Relaxed structures: Ti4VCN4

Biaxial strain was applied to Ti4VCN4 in the (001) plane. Positive strain is tensile. Indices refer to the conventional cell of the ordered crystal (Immm). The atoms and the rest of the lattice relaxed, so that the only stress is the imposed one.

Ti4VCN4 (Immm), -0.5% biaxial strain in the (001) plane, relaxed in r2SCAN (VASP):
{"group": "Immm", "cell": {"a": 2.975, "b": 4.194, "c": 15.036}, "sites": [["C", "2d", 0, 0.5, 0], ["N", "4j", 0, 0.5, 0.2007], ["N", "4j", 0, 0.5, 0.4003], ["Ti", "4i", 0, 0, 0.1992], ["Ti", "4i", 0, 0, 0.4023], ["V", "2a", 0, 0, 0]]}

Ti4VCN4 (Immm), -0.5% biaxial strain in the (001) plane, relaxed in PBEsol (Quantum ESPRESSO):
{"group": "Immm", "cell": {"a": 2.949, "b": 4.162, "c": 14.903}, "sites": [["C", "2d", 0, 0.5, 0], ["N", "4j", 0, 0.5, 0.2006], ["N", "4j", 0, 0.5, 0.401], ["Ti", "4i", 0, 0, 0.1991], ["Ti", "4i", 0, 0, 0.4015], ["V", "2a", 0, 0, 0]]}

Ti4VCN4 (Immm), -1% biaxial strain in the (001) plane, relaxed in r2SCAN (VASP):
{"group": "Immm", "cell": {"a": 2.961, "b": 4.173, "c": 15.082}, "sites": [["C", "2d", 0, 0.5, 0], ["N", "4j", 0, 0.5, 0.2006], ["N", "4j", 0, 0.5, 0.4003], ["Ti", "4i", 0, 0, 0.1993], ["Ti", "4i", 0, 0, 0.4023], ["V", "2a", 0, 0, 0]]}

Ti4VCN4 (Immm), -1% biaxial strain in the (001) plane, relaxed in PBEsol (Quantum ESPRESSO):
{"group": "Immm", "cell": {"a": 2.934, "b": 4.141, "c": 14.949}, "sites": [["C", "2d", 0, 0.5, 0], ["N", "4j", 0, 0.5, 0.2006], ["N", "4j", 0, 0.5, 0.401], ["Ti", "4i", 0, 0, 0.1992], ["Ti", "4i", 0, 0, 0.4015], ["V", "2a", 0, 0, 0]]}

Ti4VCN4 (Immm), -1.5% biaxial strain in the (001) plane, relaxed in r2SCAN (VASP):
{"group": "Immm", "cell": {"a": 2.946, "b": 4.152, "c": 15.131}, "sites": [["C", "2d", 0, 0.5, 0], ["N", "4j", 0, 0.5, 0.2005], ["N", "4j", 0, 0.5, 0.4002], ["Ti", "4i", 0, 0, 0.1994], ["Ti", "4i", 0, 0, 0.4024], ["V", "2a", 0, 0, 0]]}

Ti4VCN4 (Immm), -1.5% biaxial strain in the (001) plane, relaxed in PBEsol (Quantum ESPRESSO):
{"group": "Immm", "cell": {"a": 2.919, "b": 4.12, "c": 14.998}, "sites": [["C", "2d", 0, 0.5, 0], ["N", "4j", 0, 0.5, 0.2005], ["N", "4j", 0, 0.5, 0.401], ["Ti", "4i", 0, 0, 0.1994], ["Ti", "4i", 0, 0, 0.4016], ["V", "2a", 0, 0, 0]]}

Ti4VCN4 (Immm), -1.5% biaxial strain in the (001) plane, other dimensions held, relaxed in r2SCAN (VASP):
{"group": "Immm", "cell": {"a": 2.946, "b": 4.152, "c": 14.991}, "sites": [["C", "2d", 0, 0.5, 0], ["N", "4j", 0, 0.5, 0.2006], ["N", "4j", 0, 0.5, 0.4004], ["Ti", "4i", 0, 0, 0.1993], ["Ti", "4i", 0, 0, 0.4022], ["V", "2a", 0, 0, 0]]}

Ti4VCN4 (Immm), -1.5% biaxial strain in the (001) plane, other dimensions held, relaxed in PBEsol (Quantum ESPRESSO):
{"group": "Immm", "cell": {"a": 2.919, "b": 4.12, "c": 14.857}, "sites": [["C", "2d", 0, 0.5, 0], ["N", "4j", 0, 0.5, 0.2006], ["N", "4j", 0, 0.5, 0.4011], ["Ti", "4i", 0, 0, 0.1992], ["Ti", "4i", 0, 0, 0.4014], ["V", "2a", 0, 0, 0]]}
